Gd3OSF5 (Pm)

The starting structure is Materials Project mp-1224717.

Method
VASP relaxed the atoms and the lattice in PBE+U, with PBE PAW potentials (O, F, S, Gd), a 520 eV cutoff, Gaussian smearing of 0.05 eV, U = 6 eV on Gd f and 3×6×3 k-points along the computed cell's own vectors. The spins are collinear and spin–orbit coupling is left out, so no moment has an orbital part. An atom's moment is the part within a sphere round it, so the atoms' moments needn't add up to the cell's. In a test, a search of spin orders like the one below ended with antiparallel spins for three in four known antiferromagnets, and with parallel ones for seven in eight ferromagnets.

Computing times, on virtual CPUs of a shared server
Method | k-points | Work | Runs | Total CPU time
PBE+U (VASP) | 3×6×3 | 1 cell of 20 atoms, relaxed | 4 | 13 h
A total includes any relaxation, mostly from another method's geometry, and further runs for band edges, spin states, other properties or references, whose cells and meshes can differ.

The PBE+U formation energy is against the pure elements, each relaxed by the same method. It includes the fitted corrections of Wang et al. (2021) that the Materials Project uses: −0.687 eV for each O, −0.462 eV for each F and −0.503 eV for each S. In a test on known compounds, such values lay typically 0.05 eV per atom from measured enthalpies, and over 0.18 in one case of ten. It doesn't show whether the crystal is stable against other compounds.

Results
Property | Method and value
Net spin moment of the 20-atom cell | PBE+U gives 42.00 μB
Formation energy | PBE+U gives −4.007 eV/atom
Volume | PBE+U gives 15.00 Å³ per atom

In PBE+U the state given has parallel spins, and a gap at the computed k-points. Its spins started with sizes of 7 μB on Gd. The crystal was first relaxed from a start with parallel spins, and two other patterns of signs were then tried at that geometry. The first state is the one given. The nearest other had antiparallel spins that don't cancel, with a net moment of 28.00 μB for this cell, and lay within 1 meV per atom of Gd of it, above or below. So small a difference leaves the true order open. The relaxation kept the symmetry of the atoms and their starting spins. Any distortions of under 0.02 Å were then averaged out.

Structure
The crystal is monoclinic, Pm (No. 6), with a = 9.550 Å, b = 3.754 Å, c = 9.612 Å, β = 119.4°. These and the sites are of the conventional cell, and the computed one has 20 atoms.

Element | Site | Position | Spin moment in PBE+U (μB)
O | 1a | 0.4366, 0, 0.3878 | −0.04
O | 1a | 0.6167, 0, 0.0522 | −0.04
F | 1a | 0.1584, 0, 0.8792 | −0.01
F | 1a | 0.1134, 0, 0.2759 | −0.01
F | 1a | 0.7236, 0, 0.8365 | −0.01
F | 1b | 0.8546, 1/2, 0.1180 | −0.01
F | 1b | 0.8784, 1/2, 0.7135 | −0.01
F | 1b | 0.2729, 1/2, 0.1509 | −0.01
F | 1a | 0.9524, 0, 0.5651 | −0.01
F | 1b | 0.5692, 1/2, 0.6254 | −0.01
F | 1b | 0.3775, 1/2, 0.9531 | −0.01
F | 1b | 0.0444, 1/2, 0.4324 | −0.01
S | 1a | 0.3290, 0, 0.6680 | −0.03
S | 1b | 0.6725, 1/2, 0.3375 | −0.03
Gd | 1a | 0.4179, 0, 0.1347 | 6.84
Gd | 1a | 0.8670, 0, 0.2711 | 6.84
Gd | 1a | 0.7005, 0, 0.5838 | 6.84
Gd | 1b | 0.5948, 1/2, 0.8964 | 6.84
Gd | 1b | 0.1234, 1/2, 0.7140 | 6.84
Gd | 1b | 0.2966, 1/2, 0.4046 | 6.84